Computed properties of Ru3CuAl4 (P4/mmm)

The starting structure is that of RuAl (Pm-3m), with 1/4 of the Ru replaced by Cu in one ordered arrangement.

How was it computed?
We optimised the atoms and lattice with plane-wave r2SCAN in our DFT code, keeping the symmetry. We then ran the hybrid HSE06 (our DFT code) on the result. For comparison we relaxed it with PBEsol (our DFT code).

Computing times, on virtual CPUs of a shared Intel Xeon server
Method | k-points | One run
r2SCAN (our DFT code) | 10×10×7 | 96 s on 1 CPU
PBEsol (our DFT code) | 10×10×7 | 67 s on 1 CPU
MS-B86bl (VASP) | 10×10×7 | not given
r2SCAN+SOC (our DFT code) | 10×10×7 | 2.8 min on 6 CPUs
HSE06 (our DFT code) | 8×8×6 | 86 s on 6 CPUs
One run is the wall time to compute the 8-atom cell from scratch, at fixed geometry with those k-points, plus any analysis of its bands, orbitals and charges, which differs between methods.

The resistivity is only the part that phonons cause in a perfect, ordered crystal, by the Boltzmann equation with harmonic phonons and no thermal expansion. In tests, half of 74 compounds measured 1.1 to 2 times r2SCAN's value, or 1.2 to 2.1 times PBEsol's, in part from their defects. A quarter measured more, carbides often several times as much, and a few about a third less than was computed. The mean over directions is the inverse of the mean conductivity, and is near a polycrystal's value. HSE06 tends to make a metal's bands too wide and its moments too large, so a GGA is often nearer to measurement. The density of states is a broadened average over interpolated bands, and can be 20% or more from the value at the Fermi level itself.

Where are the atoms?
Tetragonal, P4/mmm (No. 123), with a = 4.192 Å, c = 5.994 Å
Al 4i (0, 1/2, 0.258)
Cu 1a (0, 0, 0)
Ru 1c (1/2, 1/2, 0), 1d (1/2, 1/2, 1/2), 1b (0, 0, 1/2)

What does the calculation predict?
Formation energy (eV/atom): r2SCAN gives −0.672, PBEsol gives −0.597
Volume per atom (Å³): r2SCAN gives 13.17, PBEsol gives 13.09
Resistivity from phonons at 300 K (mean over directions), in μΩ cm: r2SCAN gives 10.2, PBEsol gives 10.2
Bulk modulus (GPa): PBEsol gives 195
Density of states at E_F (states/eV per atom): r2SCAN gives 0.33, HSE06 gives 0.25, PBEsol gives 0.36
Shear modulus (GPa): PBEsol gives 105

It has no band gap in r2SCAN, and the states at the Fermi level are mainly Ru d. It has none in HSE06 either.

What is known of its stability?
At 0 K, r2SCAN finds no imaginary vibration in a supercell of 144 atoms.